Relaxed structures: Ta4Nb2C3

One point defect at a time was put into Ta4Nb2C3: Ta-on-Nb antisite (site 1 of 2); Nb vacancy (site 2 of 2); B interstitial. The perfect cell has 36 atoms. Its lattice was held, and the atoms relaxed.

A neutral Ta-on-Nb antisite (site 1 of 2) in Ta4Nb2C3 (P3m1), 36-atom cell, relaxed in r2SCAN:
{"group": "P3m1", "cell": {"a": 6.237, "c": 14.861}, "sites": [["C", "1c", "2/3", "1/3", 0.0005], ["C", "1c", "2/3", "1/3", 0.3321], ["C", "1c", "2/3", "1/3", 0.6659], ["C", "3d", 0.1659, 0.3319, 0.6664], ["C", "3d", 0.1666, 0.3331, 0.0005], ["C", "3d", 0.1667, 0.3334, 0.332], ["Nb", "1a", 0, 0, 0.4171], ["Nb", "3d", 0, 0.5, 0.4172], ["Nb", "3d", 0.5002, 0.0003, 0.7512], ["Ta", "1a", 0, 0, 0.0846], ["Ta", "1a", 0, 0, 0.7512], ["Ta", "1b", "1/3", "2/3", 0.2489], ["Ta", "1b", "1/3", "2/3", 0.5834], ["Ta", "1b", "1/3", "2/3", 0.9167], ["Ta", "3d", 0.3331, 0.1666, 0.9164], ["Ta", "3d", 0.3334, 0.1667, 0.2489], ["Ta", "3d", 0.3335, 0.1668, 0.5827], ["Ta", "3d", 0.5, 0.0001, 0.0846]]}

A neutral Ta-on-Nb antisite (site 1 of 2) in Ta4Nb2C3 (P3m1), 36-atom cell, relaxed in PBEsol:
{"group": "P3m1", "cell": {"a": 6.2, "c": 14.798}, "sites": [["C", "1c", "2/3", "1/3", 0.0004], ["C", "1c", "2/3", "1/3", 0.3325], ["C", "1c", "2/3", "1/3", 0.6661], ["C", "3d", 0.1661, 0.3322, 0.6665], ["C", "3d", 0.1666, 0.3332, 0.0004], ["C", "3d", 0.1667, 0.3334, 0.3324], ["Nb", "1a", 0, 0, 0.4169], ["Nb", "3d", 0, 0.5, 0.417], ["Nb", "3d", 0.5001, 0.0003, 0.7508], ["Ta", "1a", 0, 0, 0.0845], ["Ta", "1a", 0, 0, 0.7511], ["Ta", "1b", "1/3", "2/3", 0.2492], ["Ta", "1b", "1/3", "2/3", 0.5833], ["Ta", "1b", "1/3", "2/3", 0.9166], ["Ta", "3d", 0.3332, 0.1666, 0.9163], ["Ta", "3d", 0.3334, 0.1667, 0.2492], ["Ta", "3d", 0.3335, 0.1667, 0.5828], ["Ta", "3d", 0.5, 0.0001, 0.0845]]}

A neutral Nb vacancy (site 2 of 2) in Ta4Nb2C3 (P3m1), 36-atom cell, relaxed in r2SCAN:
{"group": "P3m1", "cell": {"a": 6.237, "c": 14.861}, "sites": [["C", "1c", "2/3", "1/3", 0.0008], ["C", "1c", "2/3", "1/3", 0.3343], ["C", "1c", "2/3", "1/3", 0.6635], ["C", "3d", 0.1667, 0.3334, 0.0013], ["C", "3d", 0.167, 0.334, 0.6658], ["C", "3d", 0.1721, 0.3442, 0.3305], ["Nb", "1a", 0, 0, 0.7518], ["Nb", "3d", 0.0058, 0.5029, 0.416], ["Nb", "3d", 0.5, 0, 0.7501], ["Ta", "1a", 0, 0, 0.0854], ["Ta", "1b", "1/3", "2/3", 0.2435], ["Ta", "1b", "1/3", "2/3", 0.5804], ["Ta", "1b", "1/3", "2/3", 0.9172], ["Ta", "3d", 0.3275, 0.1638, 0.2531], ["Ta", "3d", 0.3288, 0.1644, 0.5823], ["Ta", "3d", 0.3332, 0.1666, 0.917], ["Ta", "3d", 0.5003, 0.0006, 0.0858]]}

A neutral Nb vacancy (site 2 of 2) in Ta4Nb2C3 (P3m1), 36-atom cell, relaxed in PBEsol:
{"group": "P3m1", "cell": {"a": 6.2, "c": 14.798}, "sites": [["C", "1c", "2/3", "1/3", 0.0007], ["C", "1c", "2/3", "1/3", 0.3346], ["C", "1c", "2/3", "1/3", 0.6639], ["C", "3d", 0.1667, 0.3334, 0.0011], ["C", "3d", 0.1668, 0.3337, 0.6659], ["C", "3d", 0.1715, 0.3431, 0.3314], ["Nb", "1a", 0, 0, 0.7511], ["Nb", "3d", 0.0064, 0.5032, 0.4158], ["Nb", "3d", 0.5001, 0.0001, 0.7497], ["Ta", "1a", 0, 0, 0.0851], ["Ta", "1b", "1/3", "2/3", 0.2439], ["Ta", "1b", "1/3", "2/3", 0.581], ["Ta", "1b", "1/3", "2/3", 0.9171], ["Ta", "3d", 0.3278, 0.1639, 0.2532], ["Ta", "3d", 0.3298, 0.1649, 0.5823], ["Ta", "3d", 0.3331, 0.1665, 0.9168], ["Ta", "3d", 0.5003, 0.0006, 0.0856]]}

A neutral B interstitial in Ta4Nb2C3 (P3m1), 36-atom cell, relaxed in r2SCAN:
{"group": "P3m1", "cell": {"a": 6.237, "c": 14.861}, "sites": [["B", "1a", 0, 0, 0.4993], ["C", "1a", 0, 0, 0.0005], ["C", "1a", 0, 0, 0.3246], ["C", "1a", 0, 0, 0.674], ["C", "3d", 0.0044, 0.5022, 0.3299], ["C", "3d", 0.5, 0, 0.0006], ["C", "3d", 0.5023, 0.0046, 0.6681], ["Nb", "1b", "1/3", "2/3", 0.4171], ["Nb", "1b", "1/3", "2/3", 0.751], ["Nb", "3d", 0.3329, 0.1664, 0.4135], ["Nb", "3d", 0.3345, 0.1673, 0.7527], ["Ta", "1b", "1/3", "2/3", 0.0838], ["Ta", "1c", "2/3", "1/3", 0.2488], ["Ta", "1c", "2/3", "1/3", 0.5833], ["Ta", "1c", "2/3", "1/3", 0.9175], ["Ta", "3d", 0.1666, 0.3331, 0.9169], ["Ta", "3d", 0.1666, 0.3333, 0.5866], ["Ta", "3d", 0.1673, 0.3345, 0.2472], ["Ta", "3d", 0.3331, 0.1666, 0.0843]]}

A neutral B interstitial in Ta4Nb2C3 (P3m1), 36-atom cell, relaxed in PBEsol:
{"group": "P3m1", "cell": {"a": 6.2, "c": 14.798}, "sites": [["B", "1a", 0, 0, 0.4993], ["C", "1a", 0, 0, 0.0004], ["C", "1a", 0, 0, 0.3256], ["C", "1a", 0, 0, 0.6734], ["C", "3d", 0.0045, 0.5022, 0.3303], ["C", "3d", 0.5, 0, 0.0005], ["C", "3d", 0.5023, 0.0046, 0.6684], ["Nb", "1b", "1/3", "2/3", 0.4168], ["Nb", "1b", "1/3", "2/3", 0.7507], ["Nb", "3d", 0.3335, 0.1668, 0.4133], ["Nb", "3d", 0.3345, 0.1673, 0.7524], ["Ta", "1b", "1/3", "2/3", 0.0837], ["Ta", "1c", "2/3", "1/3", 0.249], ["Ta", "1c", "2/3", "1/3", 0.5834], ["Ta", "1c", "2/3", "1/3", 0.9174], ["Ta", "3d", 0.1666, 0.3331, 0.9168], ["Ta", "3d", 0.1671, 0.3341, 0.5868], ["Ta", "3d", 0.1673, 0.3345, 0.2474], ["Ta", "3d", 0.3331, 0.1666, 0.0841]]}
